BaSr2Cu6Ga3 (C2/m)

This crystal was modelled from BaCu2Ga (R-3m) by replacing 66.7% of the Ba by Sr in an ordered pattern.

How was it computed?
Structure relaxed by r2SCAN in a DFT program. Relaxed separately: PBEsol and the machine-learned potential MACE-MPA-0.

Computing times, on virtual CPUs of a shared AMD EPYC server
Method | k-points | One run
r2SCAN | 6×5×5 | 2.8 min on 1 CPU
PBEsol | 6×5×5 | 1.7 min on 1 CPU
MACE-MPA-0 | n/a | under 1 s on 1 CPU
One run is the wall time to compute the 12-atom cell from scratch, at fixed geometry with those k-points, plus any analysis of its bands, orbitals and charges, which differs between methods.

The density of states is a broadened average over interpolated bands, and can be 20% or more from the value at the Fermi level itself.

Where are the atoms?
The crystal is monoclinic (C2/m). Its primitive cell in POSCAR format:
BaSr2Cu6Ga3
1.0
2.1312 -1.2305 -5.3884
-6.4117 3.7018 -0.0092
6.4108 3.7002 0.0046
Cu Ga Sr Ba
6 3 2 1
Direct
0.4445 0.8159 0.001
0.4324 0.143 0.6667
0.4445 0.4815 0.3323
0.5676 0.5236 0.6667
0.5555 0.8508 0.3323
0.5555 0.1851 0.001
0.5 0.1665 0.333
0.5 0.5002 0.0004
0.5 0.8333 0.6667
0 0.9998 0.9995
0 0.6669 0.3338
0 0.3333 0.6667

What is known of its stability?
At 0 K, r2SCAN finds no imaginary vibration at the zone centre. Its r2SCAN energy of mixing from BaCu2Ga and SrCu2Ga in the R-3m structure is +4 meV/atom.

What does the calculation predict?
Method | Formation energy (eV/atom) | Volume per atom (Å³) | Bulk modulus (GPa) | Density of states within 0.4 eV of E_F (states/eV per atom)
r2SCAN | −0.259 | 21.32 | n/a | 0.52
PBEsol | −0.231 | 20.75 | 59 | 0.54
MACE-MPA-0 | −0.246 | 22.20 | 46 | n/a

It has no band gap in r2SCAN. With 8×7×7 k-points in place of 6×5×5, r2SCAN gives a density of states within 0.4 eV of E_F of 0.42 states/eV per atom.